Relaxed structures: BaAl2S4

In BaAl2S4, every Ba atom was replaced by Ca or Sr. Each began in the structure of BaAl2S4, and the atoms and the lattice relaxed within its symmetry.

BaAl2S4 (I422), relaxed in LDA (ABINIT):
{"group": "I422", "cell": {"a": 7.58, "c": 5.826}, "sites": [["Al", "4c", 0, 0.5, 0], ["Ba", "2a", 0, 0, 0], ["S", "8j", 0.1597, 0.3403, 0.75]]}

CaAl2S4 (I422), relaxed in LDA (ABINIT):
{"group": "I422", "cell": {"a": 7.002, "c": 5.809}, "sites": [["Al", "4c", 0, 0.5, 0], ["Ca", "2a", 0, 0, 0], ["S", "8j", 0.1728, 0.3272, 0.75]]}

SrAl2S4 (I422), held on the lattice of BaAl2S4, relaxed in LDA (ABINIT):
{"group": "I422", "cell": {"a": 7.58, "c": 5.826}, "sites": [["Al", "4c", 0, 0.5, 0], ["S", "8j", 0.1609, 0.3391, 0.75], ["Sr", "2a", 0, 0, 0]]}
